Relaxed structures: VNi5

A uniaxial stress strained VNi5 along [001]. Positive strain is tensile. The atoms and the rest of the lattice relaxed, so that the only stress is the imposed one.

VNi5 (Cmmm), -3% uniaxial strain along [001], relaxed in r2SCAN (VASP):
{"group": "Cmmm", "cell": {"a": 3.543, "b": 10.535, "c": 3.427}, "sites": [["Ni", "2c", 0, 0.5, 0.5], ["Ni", "4i", 0, 0.3366, 0], ["Ni", "4j", 0, 0.1668, 0.5], ["V", "2a", 0, 0, 0]]}

VNi5 (Cmmm), -3% uniaxial strain along [001], relaxed in PBEsol (VASP):
{"group": "Cmmm", "cell": {"a": 3.531, "b": 10.509, "c": 3.411}, "sites": [["Ni", "2c", 0, 0.5, 0.5], ["Ni", "4i", 0, 0.3366, 0], ["Ni", "4j", 0, 0.1668, 0.5], ["V", "2a", 0, 0, 0]]}

VNi5 (Cmmm), -1.5% uniaxial strain along [001], relaxed in r2SCAN (VASP):
{"group": "Cmmm", "cell": {"a": 3.522, "b": 10.469, "c": 3.48}, "sites": [["Ni", "2c", 0, 0.5, 0.5], ["Ni", "4i", 0, 0.3367, 0], ["Ni", "4j", 0, 0.1669, 0.5], ["V", "2a", 0, 0, 0]]}

VNi5 (Cmmm), -1.5% uniaxial strain along [001], relaxed in PBEsol (VASP):
{"group": "Cmmm", "cell": {"a": 3.51, "b": 10.444, "c": 3.463}, "sites": [["Ni", "2c", 0, 0.5, 0.5], ["Ni", "4i", 0, 0.3367, 0], ["Ni", "4j", 0, 0.1668, 0.5], ["V", "2a", 0, 0, 0]]}

VNi5 (Cmmm), +1.5% uniaxial strain along [001], relaxed in r2SCAN (VASP):
{"group": "Cmmm", "cell": {"a": 3.485, "b": 10.348, "c": 3.586}, "sites": [["Ni", "2c", 0, 0.5, 0.5], ["Ni", "4i", 0, 0.3369, 0], ["Ni", "4j", 0, 0.167, 0.5], ["V", "2a", 0, 0, 0]]}

VNi5 (Cmmm), +1.5% uniaxial strain along [001], relaxed in PBEsol (VASP):
{"group": "Cmmm", "cell": {"a": 3.473, "b": 10.327, "c": 3.569}, "sites": [["Ni", "2c", 0, 0.5, 0.5], ["Ni", "4i", 0, 0.3369, 0], ["Ni", "4j", 0, 0.1668, 0.5], ["V", "2a", 0, 0, 0]]}

VNi5 (Cmmm), +3% uniaxial strain along [001], relaxed in r2SCAN (VASP):
{"group": "Cmmm", "cell": {"a": 3.467, "b": 10.294, "c": 3.639}, "sites": [["Ni", "2c", 0, 0.5, 0.5], ["Ni", "4i", 0, 0.337, 0], ["Ni", "4j", 0, 0.1671, 0.5], ["V", "2a", 0, 0, 0]]}

VNi5 (Cmmm), +3% uniaxial strain along [001], relaxed in PBEsol (VASP):
{"group": "Cmmm", "cell": {"a": 3.456, "b": 10.275, "c": 3.622}, "sites": [["Ni", "2c", 0, 0.5, 0.5], ["Ni", "4i", 0, 0.337, 0], ["Ni", "4j", 0, 0.1669, 0.5], ["V", "2a", 0, 0, 0]]}

VNi5 (Cmmm), +3% uniaxial strain along [001], other dimensions held, relaxed in r2SCAN (VASP):
{"group": "Cmmm", "cell": {"a": 3.503, "b": 10.406, "c": 3.639}, "sites": [["Ni", "2c", 0, 0.5, 0.5], ["Ni", "4i", 0, 0.3374, 0], ["Ni", "4j", 0, 0.1669, 0.5], ["V", "2a", 0, 0, 0]]}

VNi5 (Cmmm), +3% uniaxial strain along [001], other dimensions held, relaxed in PBEsol (VASP):
{"group": "Cmmm", "cell": {"a": 3.491, "b": 10.384, "c": 3.622}, "sites": [["Ni", "2c", 0, 0.5, 0.5], ["Ni", "4i", 0, 0.3373, 0], ["Ni", "4j", 0, 0.1667, 0.5], ["V", "2a", 0, 0, 0]]}
